Relaxed structures: Ti2SSe2Te

The amount of P in Ti2SSe2Te was varied, by putting it in place of one Se atom (site 1 of 2) in cells of 36 and 12 atoms. In each cell the atoms and the lattice relaxed.

Ti2SSe2Te (P-3m1), relaxed in PBE+D3(BJ) (VASP):
{"group": "P-3m1", "cell": {"a": 3.45, "c": 25.032}, "sites": [["S", "2d", "1/3", "2/3", 0.444], ["Se", "2d", "1/3", "2/3", 0.3218], ["Se", "2d", "1/3", "2/3", 0.941], ["Te", "2d", "1/3", "2/3", 0.8016], ["Ti", "2d", "1/3", "2/3", 0.1202], ["Ti", "2d", "1/3", "2/3", 0.6112]]}

P substituting for Se (site 1 of 2) in Ti2SSe2Te (P-3m1), 8.33% P, relaxed in PBE+D3(BJ) (VASP):
{"group": "P31m", "cell": {"a": 5.943, "c": 25.167}, "sites": [["P", "1a", 0, 0, 0.0638], ["S", "1a", 0, 0, 0.5564], ["S", "2b", "1/3", "2/3", 0.5564], ["S", "3c", 0, 0.6666, 0.444], ["Se", "1a", 0, 0, 0.6785], ["Se", "2b", "1/3", "2/3", 0.0568], ["Se", "2b", "1/3", "2/3", 0.6785], ["Se", "3c", 0, 0.6667, 0.3218], ["Se", "3c", 0, 0.668, 0.9418], ["Te", "1a", 0, 0, 0.1987], ["Te", "2b", "1/3", "2/3", 0.1977], ["Te", "3c", 0, 0.6663, 0.8021], ["Ti", "1a", 0, 0, 0.3889], ["Ti", "1a", 0, 0, 0.8804], ["Ti", "2b", "1/3", "2/3", 0.3887], ["Ti", "2b", "1/3", "2/3", 0.8807], ["Ti", "3c", 0, 0.6667, 0.6116], ["Ti", "3c", 0, 0.6693, 0.1173]]}

P substituting for Se (site 1 of 2) in Ti2SSe2Te (P-3m1), 25% P, relaxed in PBE+D3(BJ) (VASP):
12
Lattice="3.5022 0 0 -1.7511 3.033 0 0 0 23.5173" pbc="T T T"
P 2.612 1.522 1.259
Ti 0.861 2.533 2.581
Te 2.612 1.522 4.427
Se 0.861 2.533 7.376
Ti 2.612 1.522 9.041
S 0.861 2.533 10.401
S 0.861 0.511 13.096
Ti 2.612 1.522 14.457
Se 0.861 0.511 16.123
Te 2.612 1.522 19.1
Ti 0.861 0.511 20.928
Se 2.612 1.522 22.455
